W3VSi8 (Cmmm)

This crystal was modelled from W3MoSi8 (Cmmm; itself made from WSi2 by substitution) by replacing Mo by V.

How was it computed?
The geometry is from r2SCAN (VASP, 500 eV cutoff) under symmetry constraints. Values from PBEsol (GPAW) and the machine-learned potential MACE-MPA-0 follow a separate relaxation.

Computing times, on virtual CPUs of a shared Intel Xeon server
Method | k-points | One run
r2SCAN (VASP) | 5×5×9 | not given
r2SCAN (GPAW) | 5×5×9 | 2.6 min on 8 CPUs
PBEsol (GPAW) | 5×5×9 | 1.7 min on 4 CPUs
MACE-MPA-0 | n/a | under 1 s on 1 CPU
One run is the wall time to compute the 12-atom cell from scratch, at fixed geometry with those k-points, plus any analysis of its bands, orbitals and charges, which differs between methods.

The density of states is a broadened average over interpolated bands, and can be 20% or more from the value at the Fermi level itself.

Where are the atoms?
The crystal is orthorhombic (Cmmm). Its primitive cell in POSCAR format:
W3VSi8
1.0
0 3.1834 -7.7942
0 3.1834 7.7942
3.1958 0 0
Si V W
8 1 3
Direct
0.8348 0.1652 0
0.6664 0.3336 0
0.3246 0.1624 0.5
0.1624 0.3246 0.5
0.8376 0.6754 0.5
0.6754 0.8376 0.5
0.3336 0.6664 0
0.1652 0.8348 0
0 0 0
0.5 0 0.5
0 0.5 0.5
0.5 0.5 0

What is known of its stability?
At 0 K, MACE-MPA-0 finds no imaginary vibration in a supercell of 48 atoms.

What does the calculation predict?
Formation energy (eV/atom): r2SCAN gives −0.332, PBEsol gives −0.467, MACE-MPA-0 gives −0.385
Volume per atom (Å³): r2SCAN gives 13.22, PBEsol gives 13.21, MACE-MPA-0 gives 13.37
Bulk modulus (GPa): MACE-MPA-0 gives 271
Density of states within 0.4 eV of E_F (states/eV per atom): r2SCAN gives 0.23, PBEsol gives 0.24

It has no band gap in r2SCAN, and the states at the Fermi level are mainly W d and V d.